Relaxed structures: Ta2Nb2CN3

In Ta2Nb2CN3 at 8 GPa, every Nb atom was replaced by V or Mo. Each began in the structure of Ta2Nb2CN3, and the atoms and the lattice relaxed at 8 GPa within its symmetry.

Ta2Nb2CN3 (P4/mmm), at 8 GPa, relaxed in PBE (VASP):
{"group": "P4/mmm", "cell": {"a": 4.401, "c": 4.396}, "sites": [["C", "1b", 0, 0, 0.5], ["N", "1d", 0.5, 0.5, 0.5], ["N", "2f", 0, 0.5, 0], ["Nb", "1a", 0, 0, 0], ["Nb", "1c", 0.5, 0.5, 0], ["Ta", "2e", 0, 0.5, 0.5]]}

Ta2Nb2CN3 (P4/mmm), at 8 GPa, relaxed in LAK (VASP):
{"group": "P4/mmm", "cell": {"a": 4.446, "c": 4.438}, "sites": [["C", "1b", 0, 0, 0.5], ["N", "1d", 0.5, 0.5, 0.5], ["N", "2f", 0, 0.5, 0], ["Nb", "1a", 0, 0, 0], ["Nb", "1c", 0.5, 0.5, 0], ["Ta", "2e", 0, 0.5, 0.5]]}

Ta2Mo2CN3 (P4/mmm), at 8 GPa, relaxed in PBE (VASP):
{"group": "P4/mmm", "cell": {"a": 4.374, "c": 4.336}, "sites": [["C", "1b", 0, 0, 0.5], ["Mo", "1a", 0, 0, 0], ["Mo", "1c", 0.5, 0.5, 0], ["N", "1d", 0.5, 0.5, 0.5], ["N", "2f", 0, 0.5, 0], ["Ta", "2e", 0, 0.5, 0.5]]}

Ta2Mo2CN3 (P4/mmm), at 8 GPa, relaxed in LAK (VASP):
{"group": "P4/mmm", "cell": {"a": 4.397, "c": 4.363}, "sites": [["C", "1b", 0, 0, 0.5], ["Mo", "1a", 0, 0, 0], ["Mo", "1c", 0.5, 0.5, 0], ["N", "1d", 0.5, 0.5, 0.5], ["N", "2f", 0, 0.5, 0], ["Ta", "2e", 0, 0.5, 0.5]]}
